Relaxed structures: CaCuAs

In CaCuAs, every Ca atom was replaced by Mg, Cd or Ba. Each began in the structure of CaCuAs, and the atoms and the lattice relaxed within its symmetry.

CaCuAs (I41md), relaxed in PBEsol (VASP):
{"group": "I4_1md", "cell": {"a": 4.076, "c": 14.235}, "sites": [["As", "4a", 0, 0, 0.1663], ["Ca", "4a", 0, 0, 0.7499], ["Cu", "4a", 0, 0, 0.333]]}

MgCuAs (I41md), unstable to distortion according to a learned potential, relaxed in PBEsol (VASP):
{"group": "I4_1md", "cell": {"a": 3.835, "c": 14.334}, "sites": [["As", "4a", 0, 0, 0.1705], ["Cu", "4a", 0, 0, 0.3304], ["Mg", "4a", 0, 0, 0.7483]]}

CdCuAs (I41md), held on the lattice of CaCuAs, relaxed in r2SCAN (VASP):
{"group": "I4_1md", "cell": {"a": 4.114, "c": 14.317}, "sites": [["As", "4a", 0, 0, 0.1786], ["Cd", "4a", 0, 0, 0.7279], ["Cu", "4a", 0, 0, 0.3427]]}

CdCuAs (I41md), held on the lattice of CaCuAs, relaxed in PBEsol (VASP):
{"group": "I4_1md", "cell": {"a": 4.076, "c": 14.235}, "sites": [["As", "4a", 0, 0, 0.17], ["Cd", "4a", 0, 0, 0.744], ["Cu", "4a", 0, 0, 0.3352]]}
